Relaxed structures: Li

In pure Li, every Li atom was replaced by Cu or Ag. Each began in the structure of Li, and the atoms and the lattice relaxed within its symmetry.

Li (P63/mmc), relaxed in PBE (GPAW):
{"group": "P6_3/mmc", "cell": {"a": 3.063, "c": 4.993}, "sites": [["Li", "2c", "1/3", "2/3", 0.25]]}

Li (P63/mmc), relaxed in RPBE (VASP):
{"group": "P6_3/mmc", "cell": {"a": 3.095, "c": 5.04}, "sites": [["Li", "2c", "1/3", "2/3", 0.25]]}

Li (P63/mmc), relaxed in revPBE (SIESTA):
{"group": "P6_3/mmc", "cell": {"a": 3.082, "c": 5.031}, "sites": [["Li", "2c", "1/3", "2/3", 0.25]]}

Cu (P63/mmc), relaxed in RPBE (VASP):
{"group": "P6_3/mmc", "cell": {"a": 2.604, "c": 4.247}, "sites": [["Cu", "2c", "1/3", "2/3", 0.25]]}

Cu (P63/mmc), relaxed in revPBE (SIESTA):
{"group": "P6_3/mmc", "cell": {"a": 2.587, "c": 4.225}, "sites": [["Cu", "2c", "1/3", "2/3", 0.25]]}

Ag (P63/mmc), relaxed in revPBE (SIESTA):
{"group": "P6_3/mmc", "cell": {"a": 2.956, "c": 4.823}, "sites": [["Ag", "2c", "1/3", "2/3", 0.25]]}
